Crystal record: K2Al2SSe3 (P3m1)

This crystal was modelled from In2Ga2SSe3 (P3m1; itself made from InSe by substitution) by replacing In by Tl, then replacing Ga by Al, then replacing Tl by K.

Structure relaxed by PBE+D3(BJ) in the program GPAW. Also run on that structure: the hybrid HSE06 (VASP) and SCAN (VASP). Relaxed separately: the machine-learned potential PET-OMAD-S+D3(BJ).

Computing times, on virtual CPUs of a shared server
Method | k-points | One run
PBE+D3(BJ) (GPAW) | 8×8×2 | 94 s on 2 CPUs
SCAN (VASP) | 8×8×2 | not given
HSE06 (VASP) | 4×4×1 | not given
PET-OMAD-S+D3(BJ) | n/a | under 1 s on 1 CPU
One run is the wall time to compute the 8-atom cell from scratch, at fixed geometry with those k-points, plus any analysis of its bands, orbitals and charges, which differs between methods.

An atom moved by 1.3 Å as the cell relaxed, so its bonds may not be those that it was built with. The formation energy's elemental references include the S8 molecule.

The crystal is trigonal (P3m1). Its primitive cell in JSON:
{"lattice_angstrom": [[3.466, 2.0011, 0.0], [-3.466, 2.0011, 0.0], [0.0, 0.0, 15.6272]], "species": ["S", "Al", "Al", "Se", "Se", "Se", "K", "K"], "fractional": [[0.0, 0.0, 0.9428], [0.6667, 0.3333, 0.5842], [0.0, 0.0, 0.0761], [0.6667, 0.3333, 0.443], [0.0, 0.0, 0.657], [0.6667, 0.3333, 0.1488], [0.0, 0.0, 0.3191], [0.6667, 0.3333, 0.8289]]}

Band gap (eV): PBE+D3(BJ) gives 0.00, HSE06 gives 0.66, SCAN gives 0.19
Formation energy (eV/atom): PBE+D3(BJ) gives −0.887, PET-OMAD-S+D3(BJ) gives −0.873
Volume per atom (Å³): PBE+D3(BJ) gives 27.10, PET-OMAD-S+D3(BJ) gives 25.74

It has no band gap in PBE+D3(BJ).

At 0 K, PET-OMAD-S+D3(BJ) finds it unstable, with imaginary vibration at the zone centre (down to 52i cm⁻¹).